Relaxed structures: Cu2InGaTe4

The Ga and In atoms of Cu2InGaTe4 were arranged in different patterns on the sites that they share. All patterns used one cell of 16 atoms with 4 of these sites, and the atoms and the lattice relaxed.

Cu2InGaTe4 (Fmm2), relaxed in r2SCAN (VASP):
{"group": "Fmm2", "cell": {"a": 8.683, "b": 8.689, "c": 12.209}, "sites": [["Cu", "8b", 0.25, 0.25, 0.2499], ["Ga", "4a", 0, 0, 0.4999], ["In", "4a", 0, 0, 0.0001], ["Te", "8c", 0, 0.2378, 0.3634], ["Te", "8d", 0.2376, 0, 0.6367]]}

Cu2InGaTe4 (Fmm2), relaxed in PBEsol (GPAW):
{"group": "Fmm2", "cell": {"a": 8.622, "b": 8.634, "c": 12.084}, "sites": [["Cu", "8b", 0.25, 0.25, 0.2499], ["Ga", "4a", 0, 0, 0.4999], ["In", "4a", 0, 0, 0], ["Te", "8c", 0, 0.2385, 0.3619], ["Te", "8d", 0.2384, 0, 0.6382]]}

Cu2InGaTe4 (Pmm2), relaxed in r2SCAN (VASP):
{"group": "Pmm2", "cell": {"a": 4.332, "b": 8.685, "c": 6.123}, "sites": [["Cu", "2h", 0.5, 0.2418, 0.5005], ["Ga", "1a", 0, 0, 0.0022], ["In", "1b", 0, 0.5, 0.9988], ["Te", "1c", 0.5, 0, 0.744], ["Te", "1d", 0.5, 0.5, 0.7079], ["Te", "2g", 0, 0.2382, 0.2731]]}

Cu2InGaTe4 (Pmm2), relaxed in PBEsol (GPAW):
{"group": "Pmm2", "cell": {"a": 4.308, "b": 8.625, "c": 6.057}, "sites": [["Cu", "2h", 0.5, 0.2421, 0.5001], ["Ga", "1a", 0, 0, 0.0015], ["In", "1b", 0, 0.5, 0.9991], ["Te", "1c", 0.5, 0, 0.7405], ["Te", "1d", 0.5, 0.5, 0.7057], ["Te", "2g", 0, 0.2388, 0.2765]]}

Cu2InGaTe4 (Amm2), relaxed in r2SCAN (VASP):
{"group": "Amm2", "cell": {"a": 4.342, "b": 8.686, "c": 12.247}, "sites": [["Cu", "4e", 0.5, 0.2461, 0.2502], ["Ga", "2a", 0, 0, 0.5002], ["In", "2a", 0, 0, 0.0003], ["Te", "2b", 0.5, 0, 0.3682], ["Te", "2b", 0.5, 0, 0.8579], ["Te", "4d", 0, 0.2406, 0.6365]]}

Cu2InGaTe4 (Amm2), relaxed in PBEsol (GPAW):
{"group": "Amm2", "cell": {"a": 4.31, "b": 8.631, "c": 12.118}, "sites": [["Cu", "4e", 0.5, 0.2464, 0.2501], ["Ga", "2a", 0, 0, 0.4998], ["In", "2a", 0, 0, 0.0007], ["Te", "2b", 0.5, 0, 0.3663], ["Te", "2b", 0.5, 0, 0.8568], ["Te", "4d", 0, 0.241, 0.6381]]}
